Relaxed structures: Ti3Nb

Films of Ti3Nb with (100) faces were cut to different thicknesses. Each has the bulk's composition, and bare surfaces. The in-plane lattice was held at the bulk's, and all atoms relaxed.

Ti3Nb (I4/mmm), relaxed in PBEsol (VASP):
{"group": "I4/mmm", "cell": {"a": 3.904, "c": 8.804}, "sites": [["Nb", "2a", 0, 0, 0], ["Ti", "2b", 0, 0, 0.5], ["Ti", "4d", 0, 0.5, 0.25]]}

The (100) surface of Ti3Nb (I4/mmm), 3.9 Å film, relaxed in PBEsol (VASP):
8
Lattice="8.804 0 0 0 3.9037 0 0 0 14.9518" pbc="T T F"
Ti 0 1.952 6.507
Ti 2.291 0 6.576
Ti 6.513 0 6.576
Nb 4.402 1.952 6.685
Nb 0 0 8.267
Ti 4.402 0 8.444
Ti 2.111 1.952 8.376
Ti 6.693 1.952 8.376

The (100) surface of Ti3Nb (I4/mmm), 5.9 Å film, relaxed in PBEsol (VASP):
12
Lattice="8.804 0 0 0 3.9037 0 0 0 16.9037" pbc="T T F"
Ti 2.281 0 6.586
Ti 6.523 0 6.586
Ti 0 1.952 6.642
Nb 4.402 1.952 6.635
Nb 0 0 8.452
Ti 4.402 0 8.452
Ti 2.216 1.952 8.452
Ti 6.588 1.952 8.452
Ti 2.281 0 10.317
Ti 6.523 0 10.317
Ti 0 1.952 10.261
Nb 4.402 1.952 10.269

The (100) surface of Ti3Nb (I4/mmm), 7.8 Å film, relaxed in PBEsol (VASP):
16
Lattice="8.804 0 0 0 3.9037 0 0 0 18.8555" pbc="T T F"
Ti 2.295 0 6.591
Ti 6.509 0 6.591
Ti 0 1.952 6.574
Nb 4.402 1.952 6.676
Nb 0 0 8.35
Ti 2.242 1.952 8.446
Ti 6.562 1.952 8.446
Ti 4.402 0 8.551
Ti 0 1.952 10.304
Ti 2.16 0 10.41
Ti 6.644 0 10.41
Nb 4.402 1.952 10.506
Nb 0 0 12.18
Ti 4.402 0 12.281
Ti 2.107 1.952 12.264
Ti 6.697 1.952 12.264
